Magnetic moments of VMnGa5 (Cmmm)

The starting structure is Materials Project mp-1222000.

Method
VASP relaxed the atoms and the lattice in PBE, with PBE PAW potentials (V_pv, Mn_pv, Ga_d), a 520 eV cutoff, Gaussian smearing of 0.1 eV and 3×3×10 k-points along the computed cell's own vectors. The spins are collinear and spin–orbit coupling is left out, so no moment has an orbital part. An atom's moment is the part within a sphere round it, so the atoms' moments needn't add up to the cell's. In a test, such moments on V to Ni lay typically 0.2 to 0.4 μB from measured ordered moments. In a test, a search of spin orders like the one below ended with antiparallel spins for three in four known antiferromagnets, and with parallel ones for seven in eight ferromagnets.

Computing times, on virtual CPUs of a shared server
Method | k-points | Work | Runs | Total CPU time
PBE (VASP) | 3×3×10 | 1 cell of 14 atoms, relaxed | 6 | 8.1 h
A total includes any relaxation, mostly from another method's geometry, and further runs for band edges, spin states, other properties or references, whose cells and meshes can differ.

The PBE formation energy is against the pure elements, each relaxed by the same method, and has no fitted corrections. In a test on known compounds, such values lay typically 0.05 eV per atom from measured enthalpies, and over 0.18 in one case of ten. It doesn't show whether the crystal is stable against other compounds.

Structure
The crystal is orthorhombic (Cmmm). Its 14-atom cell in extended XYZ format, in Å:
14
Lattice="6.3017 -6.2981 0 6.3017 6.2981 0 0 0 2.692" pbc="T T T"
V 4.039 0 1.346
V 8.565 0 1.346
Mn 6.302 -4.049 1.346
Mn 6.302 4.049 1.346
Ga 10.359 -1.471 0
Ga 2.245 1.471 0
Ga 7.758 2.264 0
Ga 4.846 -2.264 0
Ga 4.846 2.264 0
Ga 7.758 -2.264 0
Ga 2.245 -1.471 0
Ga 10.359 1.471 0
Ga 0 0 0
Ga 6.302 0 0

Spin moments in μB, in the same order of atoms:
PBE: 0.28 0.28 2.47 2.47 −0.03 −0.03 −0.04 −0.04 −0.04 −0.04 −0.03 −0.03 −0.08 0.00

Results
Net spin moment of the 14-atom cell: PBE gives 5.27 μB
Formation energy: PBE gives −0.166 eV/atom
Volume: PBE gives 15.26 Å³ per atom

In PBE the state given has parallel spins, and no gap or one of under 0.1 eV. Its spins started with sizes of 2.5 μB on V and 4 μB on Mn. The crystal was first relaxed from a start with parallel spins, and two other patterns of signs were then tried at that geometry. The first state is the one given. The nearest other had antiparallel spins that cancel, and lay 11 meV per atom of Mn above it. An order that wasn't tried may lie lower. The relaxation kept the symmetry of the atoms and their starting spins. Any distortions of under 0.02 Å were then averaged out.